Relaxed structures: HfZrC2

Shear strain was applied to HfZrC2 between [1-100] and [0001]. The strain is the decrease of the right angle between them, in hundredths of a radian. Indices refer to the conventional cell of the ordered crystal (R-3m). On the cubic axes of the simpler crystal in which Zr and Hf aren't told apart, [0001] is of the type <111> and [1-100] is of the type <211>. Only the atoms relaxed in the strained cells.

HfZrC2 (R-3m), +1.5% shear strain between [1-100] and [0001], relaxed in PBE (VASP):
{"group": "C2/m", "cell": {"a": 5.731, "b": 3.309, "c": 5.702, "beta": 108.71}, "sites": [["C", "4i", 0.2487, 0.5, 0.2464], ["Hf", "2a", 0, 0, 0], ["Zr", "2d", 0, 0.5, 0.5]]}

HfZrC2 (R-3m), +3% shear strain between [1-100] and [0001], relaxed in PBE (VASP):
{"group": "C2/m", "cell": {"a": 5.731, "b": 3.309, "c": 5.676, "beta": 107.94}, "sites": [["C", "4i", 0.2487, 0.5, 0.2464], ["Hf", "2a", 0, 0, 0], ["Zr", "2d", 0, 0.5, 0.5]]}

HfZrC2 (R-3m), +4.5% shear strain between [1-100] and [0001], relaxed in PBE (VASP):
{"group": "C2/m", "cell": {"a": 5.732, "b": 3.309, "c": 5.649, "beta": 107.17}, "sites": [["C", "4i", 0.2486, 0.5, 0.2464], ["Hf", "2a", 0, 0, 0], ["Zr", "2d", 0, 0.5, 0.5]]}
